Monoclinic TaNbBi2O10 from first principles

TaNbBi2O10 was derived from TaNbV2O10 (Pm; itself made from Ta2O5 by substitution) by replacing V by Bi.

Method
Our DFT code relaxed the cell in r2SCAN, with our DFT code's soft PAW datasets, plane waves to 500 eV, Gaussian smearing of 0.1 eV. That geometry also served for the hybrid HSE06 (our DFT code). A copy was also relaxed with PBEsol (our DFT code) and the machine-learned potential PET-MAD-S 1.6.

Computing times, on virtual CPUs of a shared Intel Xeon (Granite Rapids) server
Method | k-points | One run
r2SCAN (our DFT code) | 7×8×3 | 3.6 min on 2 CPUs
r2SCAN (VASP) | 7×8×3 | not given
PBEsol (our DFT code) | 7×8×3 | 4.6 min on 1 CPU
r2SCAN (our DFT code, second run) | 7×8×3 | 2.3 min on 1 CPU
HSE06 (our DFT code) | 4×4×1 | 4.2 min on 2 CPUs
PET-MAD-S 1.6 | n/a | under 1 s on 1 CPU
One run is the wall time to compute the 14-atom cell from scratch, at fixed geometry with those k-points, plus any analysis of its bands, orbitals and charges, which differs between methods.

Spin-orbit coupling is left out of the properties listed below, though the crystal holds Bi. The density of states is a broadened average over interpolated bands, and can be 20% or more from the value at the Fermi level itself.

Properties
Property | Method and value
Band gap (eV) | r2SCAN gives 0.27, HSE06 gives 1.06, PBEsol gives 0.00
Formation energy (eV/atom) | r2SCAN gives −1.786, PBEsol gives −1.682
Volume per atom (Å³) | r2SCAN gives 15.00, PBEsol gives 15.05, PET-MAD-S 1.6 gives 15.02
Density of states within 0.4 eV of E_F (states/eV per atom) | PBEsol gives 0.20

Stability
At 0 K, PET-MAD-S 1.6 finds a vibration that is very soft or unstable.

Structure
The crystal is monoclinic (Pm). Its primitive cell in POSCAR format:
TaNbBi2O10
1.0
0 -0.0031 3.9469
3.951 0 0
0 13.4652 -0.0046
O Bi Nb Ta
10 2 1 1
Direct
0.9957 0.5 0.8028
0.0082 0 0.6805
0.0016 0 0.3024
0.9912 0.5 0.1797
0.4896 0 0.1495
0.5076 0.5 0.3777
0.5094 0.5 0.6492
0.007 0.5 0.5036
0.9909 0 0.0034
0.4889 0 0.8768
0.9875 0 0.8481
0.0085 0.5 0.3478
0.0559 0.5 0.6391
0.958 0 0.1394